Monoclinic FeCo2S4 from first principles

FeCo2S4 was modelled from FeCo2Se4 (C2/m) by replacing Se by S.

Method
Structure relaxed by PBE in the program VASP. Also run on that structure: SCAN (VASP). Relaxed separately: the machine-learned potential PET-OMat-S.

Computing times, on virtual CPUs of a shared server
Method | k-points | One run
PBE (VASP) | 11×7×11 | 2.8 min on 8 CPUs
SCAN (VASP) | 11×7×11 | 16 min on 8 CPUs
PET-OMat-S | n/a | under 1 s on 1 CPU
One run is the wall time to compute the 7-atom cell from scratch, at fixed geometry with those k-points, plus any analysis of its bands, orbitals and charges, which differs between methods.

The density of states is a broadened average over interpolated bands, and can be 20% or more from the value at the Fermi level itself. The formation energy's elemental references include the S8 molecule. The spins were started parallel, and another order may lie lower.

Properties
Property | Method and value
Formation energy (eV/atom) | PBE gives −0.410, PET-OMat-S gives −0.411
Spin moment per atom (μB) | PBE gives 0.26, SCAN gives 0.29
Volume per atom (Å³) | PBE gives 14.01, PET-OMat-S gives 13.67
Bulk modulus (GPa) | PET-OMat-S gives 82
Density of states at E_F (states/eV per atom) | PBE gives 0.42, SCAN gives 0.21

It has no band gap in PBE, and the states at the Fermi level are mainly Fe d and Co d.

Stability
At 0 K, PET-OMat-S finds no imaginary vibration in a supercell of 14 atoms.

Structure
Monoclinic, C2/m (No. 12), with a = 11.640 Å, b = 3.301 Å, c = 5.853 Å, β = 119.3°
Fe 2a (0, 0, 0)
Co 4i (0.2646, 0, 0.282)
S 4i (0.1276, 0, 0.449), 4i (0.3633, 0, 0.024)